Relaxed structures: SrSnS3

In SrSnS3, every Sr atom was replaced by Ca, Ba or Pb. Each began in the structure of SrSnS3, and the atoms and the lattice relaxed within its symmetry.

SrSnS3 (Cmcm), relaxed in PBEsol (our DFT code):
{"group": "Cmcm", "cell": {"a": 3.8, "b": 12.407, "c": 9.517}, "sites": [["S", "4c", 0, 0.0716, 0.25], ["S", "8f", 0, 0.3599, 0.0413], ["Sn", "4a", 0, 0, 0], ["Sr", "4c", 0, 0.2496, 0.75]]}

SrSnS3 (Cmcm), relaxed in r2SCAN+SOC (our DFT code):
{"group": "Cmcm", "cell": {"a": 3.822, "b": 12.69, "c": 9.529}, "sites": [["S", "4c", 0, 0.0711, 0.25], ["S", "8f", 0, 0.364, 0.0444], ["Sn", "4a", 0, 0, 0], ["Sr", "4c", 0, 0.2521, 0.75]]}

SrSnS3 (Cmcm), relaxed in HSE12+SOC (our DFT code):
{"group": "Cmcm", "cell": {"a": 3.795, "b": 12.698, "c": 9.465}, "sites": [["S", "4c", 0, 0.0709, 0.25], ["S", "8f", 0, 0.3654, 0.0444], ["Sn", "4a", 0, 0, 0], ["Sr", "4c", 0, 0.2529, 0.75]]}

SrSnS3 (Cmcm), relaxed in LDA (SIESTA):
{"group": "Cmcm", "cell": {"a": 3.811, "b": 12.089, "c": 9.618}, "sites": [["S", "4c", 0, 0.0714, 0.25], ["S", "8f", 0, 0.3548, 0.0382], ["Sn", "4a", 0, 0, 0], ["Sr", "4c", 0, 0.2464, 0.75]]}

CaSnS3 (Cmcm), relaxed in r2SCAN (our DFT code):
{"group": "Cmcm", "cell": {"a": 3.75, "b": 12.372, "c": 9.35}, "sites": [["Ca", "4c", 0, 0.2551, 0.75], ["S", "4c", 0, 0.0792, 0.25], ["S", "8f", 0, 0.3598, 0.0488], ["Sn", "4a", 0, 0, 0]]}

CaSnS3 (Cmcm), relaxed in PBEsol (our DFT code):
{"group": "Cmcm", "cell": {"a": 3.728, "b": 12.162, "c": 9.309}, "sites": [["Ca", "4c", 0, 0.2529, 0.75], ["S", "4c", 0, 0.0801, 0.25], ["S", "8f", 0, 0.356, 0.0462], ["Sn", "4a", 0, 0, 0]]}

CaSnS3 (Cmcm), relaxed in r2SCAN+SOC (our DFT code):
{"group": "Cmcm", "cell": {"a": 3.749, "b": 12.371, "c": 9.35}, "sites": [["Ca", "4c", 0, 0.2551, 0.75], ["S", "4c", 0, 0.0792, 0.25], ["S", "8f", 0, 0.3598, 0.0488], ["Sn", "4a", 0, 0, 0]]}

CaSnS3 (Cmcm), relaxed in HSE06 (our DFT code):
{"group": "Cmcm", "cell": {"a": 3.738, "b": 12.374, "c": 9.328}, "sites": [["Ca", "4c", 0, 0.2558, 0.75], ["S", "4c", 0, 0.0785, 0.25], ["S", "8f", 0, 0.3606, 0.0481], ["Sn", "4a", 0, 0, 0]]}

CaSnS3 (Cmcm), relaxed in HSE12+SOC (our DFT code):
{"group": "Cmcm", "cell": {"a": 3.729, "b": 12.365, "c": 9.308}, "sites": [["Ca", "4c", 0, 0.2558, 0.75], ["S", "4c", 0, 0.0783, 0.25], ["S", "8f", 0, 0.3611, 0.0483], ["Sn", "4a", 0, 0, 0]]}

BaSnS3 (Cmcm), relaxed in PBEsol (our DFT code):
{"group": "Cmcm", "cell": {"a": 3.863, "b": 12.73, "c": 9.745}, "sites": [["Ba", "4c", 0, 0.2464, 0.75], ["S", "4c", 0, 0.0631, 0.25], ["S", "8f", 0, 0.3648, 0.0365], ["Sn", "4a", 0, 0, 0]]}

BaSnS3 (Cmcm), relaxed in r2SCAN+SOC (our DFT code):
{"group": "Cmcm", "cell": {"a": 3.884, "b": 13.128, "c": 9.733}, "sites": [["Ba", "4c", 0, 0.2499, 0.75], ["S", "4c", 0, 0.063, 0.25], ["S", "8f", 0, 0.3695, 0.04], ["Sn", "4a", 0, 0, 0]]}

BaSnS3 (Cmcm), relaxed in HSE06 (our DFT code):
{"group": "Cmcm", "cell": {"a": 3.868, "b": 13.17, "c": 9.664}, "sites": [["Ba", "4c", 0, 0.2508, 0.75], ["S", "4c", 0, 0.0638, 0.25], ["S", "8f", 0, 0.3707, 0.0407], ["Sn", "4a", 0, 0, 0]]}

BaSnS3 (Cmcm), relaxed in HSE12+SOC (our DFT code):
{"group": "Cmcm", "cell": {"a": 3.857, "b": 13.158, "c": 9.642}, "sites": [["Ba", "4c", 0, 0.2509, 0.75], ["S", "4c", 0, 0.0635, 0.25], ["S", "8f", 0, 0.3711, 0.0408], ["Sn", "4a", 0, 0, 0]]}

PbSnS3 (Cmcm), relaxed in PBEsol (our DFT code) (doubtful: two programs disagree under PBEsol):
{"group": "Cmcm", "cell": {"a": 3.759, "b": 12.283, "c": 9.841}, "sites": [["Pb", "4c", 0, 0.2693, 0.75], ["S", "4c", 0, 0.0654, 0.25], ["S", "8f", 0, 0.3604, 0.0386], ["Sn", "4a", 0, 0, 0]]}

PbSnS3 (Cmcm), relaxed in r2SCAN+SOC (our DFT code):
{"group": "Cmcm", "cell": {"a": 3.756, "b": 12.703, "c": 9.989}, "sites": [["Pb", "4c", 0, 0.2815, 0.75], ["S", "4c", 0, 0.0609, 0.25], ["S", "8f", 0, 0.3656, 0.0371], ["Sn", "4a", 0, 0, 0]]}

PbSnS3 (Cmcm), relaxed in HSE06 (our DFT code):
{"group": "Cmcm", "cell": {"a": 3.748, "b": 12.743, "c": 9.922}, "sites": [["Pb", "4c", 0, 0.2811, 0.75], ["S", "4c", 0, 0.0616, 0.25], ["S", "8f", 0, 0.3667, 0.0369], ["Sn", "4a", 0, 0, 0]]}

PbSnS3 (Cmcm), relaxed in HSE12+SOC (our DFT code):
{"group": "Cmcm", "cell": {"a": 3.723, "b": 12.789, "c": 9.987}, "sites": [["Pb", "4c", 0, 0.2863, 0.75], ["S", "4c", 0, 0.0589, 0.25], ["S", "8f", 0, 0.3675, 0.035], ["Sn", "4a", 0, 0, 0]]}

PbSnS3 (Cmcm), relaxed in LDA (SIESTA):
{"group": "Cmcm", "cell": {"a": 3.777, "b": 12.02, "c": 9.89}, "sites": [["Pb", "4c", 0, 0.2641, 0.75], ["S", "4c", 0, 0.066, 0.25], ["S", "8f", 0, 0.356, 0.0372], ["Sn", "4a", 0, 0, 0]]}

CaSnS3 (Cmcm), held on the lattice of SrSnS3, relaxed in r2SCAN (our DFT code):
{"group": "Cmcm", "cell": {"a": 3.822, "b": 12.692, "c": 9.529}, "sites": [["Ca", "4c", 0, 0.2606, 0.75], ["S", "4c", 0, 0.078, 0.25], ["S", "8f", 0, 0.3627, 0.0478], ["Sn", "4a", 0, 0, 0]]}

CaSnS3 (Cmcm), held on the lattice of SrSnS3, relaxed in PBEsol (our DFT code):
{"group": "Cmcm", "cell": {"a": 3.8, "b": 12.407, "c": 9.517}, "sites": [["Ca", "4c", 0, 0.2582, 0.75], ["S", "4c", 0, 0.0784, 0.25], ["S", "8f", 0, 0.3584, 0.0449], ["Sn", "4a", 0, 0, 0]]}

CaSnS3 (Cmcm), held on the lattice of SrSnS3, relaxed in r2SCAN+SOC (our DFT code):
{"group": "Cmcm", "cell": {"a": 3.822, "b": 12.691, "c": 9.529}, "sites": [["Ca", "4c", 0, 0.2606, 0.75], ["S", "4c", 0, 0.078, 0.25], ["S", "8f", 0, 0.3627, 0.0477], ["Sn", "4a", 0, 0, 0]]}

CaSnS3 (Cmcm), held on the lattice of SrSnS3, relaxed in HSE06 (our DFT code):
{"group": "Cmcm", "cell": {"a": 3.806, "b": 12.711, "c": 9.489}, "sites": [["Ca", "4c", 0, 0.2618, 0.75], ["S", "4c", 0, 0.0773, 0.25], ["S", "8f", 0, 0.3638, 0.0471], ["Sn", "4a", 0, 0, 0]]}

CaSnS3 (Cmcm), held on the lattice of SrSnS3, relaxed in HSE12+SOC (our DFT code):
{"group": "Cmcm", "cell": {"a": 3.796, "b": 12.698, "c": 9.466}, "sites": [["Ca", "4c", 0, 0.2617, 0.75], ["S", "4c", 0, 0.077, 0.25], ["S", "8f", 0, 0.3643, 0.0473], ["Sn", "4a", 0, 0, 0]]}
